Crystal record: Ag9CuIn2Sn4 (Cm)

The starting structure is that of Ag3Sn (Pmmn), with 1/12 of the Ag replaced by Cu and 1/6 of the Ag replaced by In in one ordered arrangement.

PBEsol: plane-wave DFT (VASP), gave the structure
MACE-MPA-0: machine-learned potential, relaxed for itself
LAK: meta-GGA DFT (VASP), relaxed for itself

Computing times, on virtual CPUs of a shared server
Method | k-points | One run
PBEsol (VASP) | 4×4×5 | 2.4 min on 8 CPUs
LAK (VASP) | 4×4×5 | 12 min on 16 CPUs
MACE-MPA-0 | n/a | under 1 s on 1 CPU
One run is the wall time to compute the 16-atom cell from scratch, at fixed geometry with those k-points, plus any analysis of its bands, orbitals and charges, which differs between methods.

The density of states is a broadened average over interpolated bands, and can be 20% or more from the value at the Fermi level itself.

The crystal is monoclinic (Cm). Its primitive cell in POSCAR format:
Ag9CuIn2Sn4
1.0
5.3038 -4.823 0.0017
5.3038 4.823 0.0017
-0.231 0 5.927
Cu Ag In Sn
1 9 2 4
Direct
0.8272 0.8272 0.2624
0.6583 0.1589 0.5018
0.9139 0.4184 0.2487
0.9338 0.4118 0.7396
0.3431 0.3431 0.7716
0.0945 0.0945 0.9883
0.1589 0.6583 0.5018
0.4184 0.9139 0.2487
0.4118 0.9338 0.7396
0.831 0.831 0.7316
0.6045 0.6045 0.9959
0.3223 0.3223 0.2625
0.6882 0.1413 0.0075
0.5876 0.5876 0.5
0.1413 0.6882 0.0075
0.0649 0.0649 0.4925

Property | Method and value
Formation energy (eV/atom) | PBEsol gives 0.010, MACE-MPA-0 gives 0.021
Volume per atom (Å³) | PBEsol gives 18.95, MACE-MPA-0 gives 20.21, LAK gives 21.57
Bulk modulus (GPa) | MACE-MPA-0 gives 59
Density of states within 0.4 eV of E_F (states/eV per atom) | PBEsol gives 0.29, LAK gives 0.30

It has no band gap in PBEsol.

At 0 K, MACE-MPA-0 finds no imaginary vibration in a supercell of 32 atoms.